Relaxed structures: Zr2IBr5

One point defect at a time was put into Zr2IBr5: Br vacancy (site 2 of 3); I-on-Br antisite (site 2 of 3); I vacancy. The perfect cell has 32 atoms. Its lattice was held, and the atoms relaxed.

Zr2IBr5 (Amm2), relaxed in r2SCAN+D3(BJ):
{"group": "Amm2", "cell": {"a": 6.313, "b": 11.743, "c": 7.069}, "sites": [["Br", "2b", 0.5, 0, 0.3071], ["Br", "4d", 0, 0.1619, 0.1598], ["Br", "4e", 0.5, 0.1622, 0.8543], ["I", "2a", 0, 0, 0.6536], ["Zr", "4c", 0.2387, 0, 0.9988]]}

Zr2IBr5 (Amm2), relaxed in rVV10:
{"group": "Amm2", "cell": {"a": 6.301, "b": 11.626, "c": 6.997}, "sites": [["Br", "2b", 0.5, 0, 0.3209], ["Br", "4d", 0, 0.1647, 0.1618], ["Br", "4e", 0.5, 0.1684, 0.847], ["I", "2a", 0, 0, 0.6487], ["Zr", "4c", 0.2504, 0, 0.9996]]}

A neutral Br vacancy (site 2 of 3) in Zr2IBr5 (Amm2), 32-atom cell, relaxed in r2SCAN+D3(BJ):
31
Lattice="-6.313 0 7.0687 -6.313 0 -7.0687 0 -11.7429 0" pbc="T T T"
Br -6.313 -7.733 -4.768
I -6.313 -0.12 -4.608
Zr -7.978 -6.04 -3.492
Zr -4.648 -6.04 -3.492
Br -9.317 -3.891 -2.662
Br -3.309 -3.891 -2.662
Br -9.538 -7.815 -2.336
Br -3.088 -7.815 -2.336
Br -9.469 -11.708 -2.162
Br -3.157 -11.708 -2.162
Br -6.313 -9.846 -1.125
I -6.313 -5.902 -1.122
Br -6.313 -1.91 -1.11
Zr -11.122 -0.004 0.018
Zr -7.818 -0.003 0.019
Zr -4.808 -0.003 0.019
Zr -1.504 -0.004 0.018
Br -9.466 -1.932 0.991
Br -3.16 -1.932 0.991
Br -9.476 -9.861 1.082
Br -3.15 -9.861 1.082
Br -9.531 -5.849 1.322
Br -3.095 -5.849 1.322
Br -6.313 -7.693 2.43
Br -6.313 -3.984 2.436
I -6.313 -11.73 2.459
Zr -7.961 -5.85 3.543
Zr -4.665 -5.85 3.543
I -6.313 -5.702 5.945
Br -6.313 -1.866 5.888
Br -6.313 -9.817 5.991

A neutral Br vacancy (site 2 of 3) in Zr2IBr5 (Amm2), 32-atom cell, relaxed in rVV10:
31
Lattice="-6.3011 0 6.9967 -6.3011 0 -6.9967 0 -11.6256 0" pbc="T T T"
Br -6.301 -7.763 -4.685
I -6.301 -0.141 -4.546
Zr -7.875 -5.924 -3.449
Zr -4.728 -5.924 -3.449
Br -9.325 -3.811 -2.575
Br -3.277 -3.811 -2.575
Br -9.452 -11.59 -2.252
Br -3.15 -11.59 -2.252
Br -9.482 -7.776 -2.326
Br -3.121 -7.776 -2.326
Br -6.301 -9.703 -1.136
Br -6.301 -1.917 -1.133
I -6.301 -5.792 -1.005
Zr -7.877 -11.624 -0.006
Zr -4.726 -11.624 -0.006
Zr -11.025 -0.01 -0.003
Zr -1.577 -0.01 -0.003
Br -9.442 -1.981 1.018
Br -3.16 -1.981 1.018
Br -9.462 -9.695 1.104
Br -3.14 -9.695 1.104
Br -9.524 -5.771 1.285
Br -3.078 -5.771 1.285
I -6.301 -11.613 2.45
Br -6.301 -7.697 2.388
Br -6.301 -3.882 2.376
Zr -7.882 -5.793 3.52
Zr -4.72 -5.793 3.52
Br -6.301 -1.891 5.806
Br -6.301 -9.697 5.898
I -6.301 -5.695 5.971

A neutral I-on-Br antisite (site 2 of 3) in Zr2IBr5 (Amm2), 32-atom cell, relaxed in r2SCAN+D3(BJ):
32
Lattice="-6.313 0 7.0687 -6.313 0 -7.0687 0 -11.7429 0" pbc="T T T"
I -6.313 -11.63 -4.652
I -6.313 -3.797 -4.727
Br -6.313 -7.771 -4.638
Zr -7.835 -5.886 -3.494
Zr -4.791 -5.886 -3.494
Br -9.468 -7.817 -2.495
Br -3.158 -7.817 -2.495
Br -9.499 -4.01 -2.433
Br -3.127 -4.01 -2.433
Br -9.464 -0.011 -2.196
Br -3.162 -0.011 -2.196
Br -6.313 -9.837 -1.156
I -6.313 -5.902 -1.06
Br -6.313 -1.901 -1.131
Zr -11.117 -11.718 -0.022
Zr -7.819 -11.73 -0.014
Zr -4.807 -11.73 -0.014
Zr -1.509 -11.718 -0.022
Br -9.461 -9.812 0.989
Br -3.165 -9.812 0.989
Br -9.476 -1.875 1.028
Br -3.15 -1.875 1.028
Br -9.453 -5.898 1.391
Br -3.173 -5.898 1.391
Br -6.313 -7.804 2.424
Br -6.313 -3.995 2.439
I -6.313 -0.001 2.427
Zr -7.818 -5.904 3.569
Zr -4.808 -5.904 3.569
Br -6.313 -9.837 5.883
Br -6.313 -1.883 5.921
I -6.313 -5.945 6.009

A neutral I-on-Br antisite (site 2 of 3) in Zr2IBr5 (Amm2), 32-atom cell, relaxed in rVV10:
32
Lattice="-6.3011 0 6.9967 -6.3011 0 -6.9967 0 -11.6256 0" pbc="T T T"
I -6.301 -3.728 -4.684
I -6.301 -11.51 -4.569
Br -6.301 -7.73 -4.608
Zr -7.891 -5.833 -3.463
Zr -4.711 -5.833 -3.463
Br -9.459 -7.811 -2.422
Br -3.144 -7.811 -2.422
Br -9.479 -3.898 -2.366
Br -3.123 -3.898 -2.366
Br -9.443 -0.016 -2.269
Br -3.159 -0.016 -2.269
Br -6.301 -9.708 -1.156
Br -6.301 -1.92 -1.125
I -6.301 -5.845 -1.014
Zr -11.022 -11.602 -0.025
Zr -7.878 -11.616 -0.016
Zr -4.724 -11.616 -0.016
Zr -1.58 -11.602 -0.025
Br -9.441 -9.648 1.037
Br -3.161 -9.648 1.037
Br -9.458 -1.929 1.07
Br -3.144 -1.929 1.07
Br -9.438 -5.834 1.278
Br -3.164 -5.834 1.278
Br -6.301 -7.752 2.375
Br -6.301 -3.916 2.397
I -6.301 -0.003 2.439
Zr -7.875 -5.841 3.522
Zr -4.727 -5.841 3.522
Br -6.301 -9.705 5.814
Br -6.301 -1.893 5.838
I -6.301 -5.871 5.976

A neutral I vacancy in Zr2IBr5 (Amm2), 32-atom cell, relaxed in r2SCAN+D3(BJ):
{"group": "Amm2", "cell": {"a": 11.743, "b": 12.626, "c": 14.137}, "sites": [["Br", "4c", 0.1616, 0, 0.4275], ["Br", "4c", 0.1641, 0, 0.9172], ["Br", "4c", 0.3367, 0, 0.1732], ["Br", "4c", 0.3382, 0, 0.672], ["Br", "4d", 0, 0.2425, 0.3339], ["Br", "4e", 0.5, 0.2498, 0.0983], ["Br", "8f", 0.1571, 0.2384, 0.0785], ["Br", "8f", 0.3379, 0.25, 0.8254], ["I", "2a", 0, 0, 0.6685], ["I", "2b", 0.5, 0, 0.4251], ["I", "2b", 0.5, 0, 0.9252], ["Zr", "4d", 0, 0.1303, 0.983], ["Zr", "4d", 0, 0.1321, 0.4983], ["Zr", "4e", 0.5, 0.1194, 0.7525], ["Zr", "4e", 0.5, 0.1194, 0.2524]]}

A neutral I vacancy in Zr2IBr5 (Amm2), 32-atom cell, relaxed in rVV10:
{"group": "Amm2", "cell": {"a": 11.626, "b": 12.602, "c": 13.993}, "sites": [["Br", "4c", 0.1653, 0, 0.4217], ["Br", "4c", 0.1694, 0, 0.9167], ["Br", "4c", 0.3335, 0, 0.1705], ["Br", "4c", 0.3352, 0, 0.6692], ["Br", "4d", 0, 0.2465, 0.3338], ["Br", "4e", 0.5, 0.2498, 0.09], ["Br", "8f", 0.1606, 0.24, 0.0825], ["Br", "8f", 0.3324, 0.25, 0.8277], ["I", "2a", 0, 0, 0.6745], ["I", "2b", 0.5, 0, 0.4261], ["I", "2b", 0.5, 0, 0.9262], ["Zr", "4d", 0, 0.125, 0.9892], ["Zr", "4d", 0, 0.1268, 0.4995], ["Zr", "4e", 0.5, 0.1248, 0.2504], ["Zr", "4e", 0.5, 0.1248, 0.7506]]}
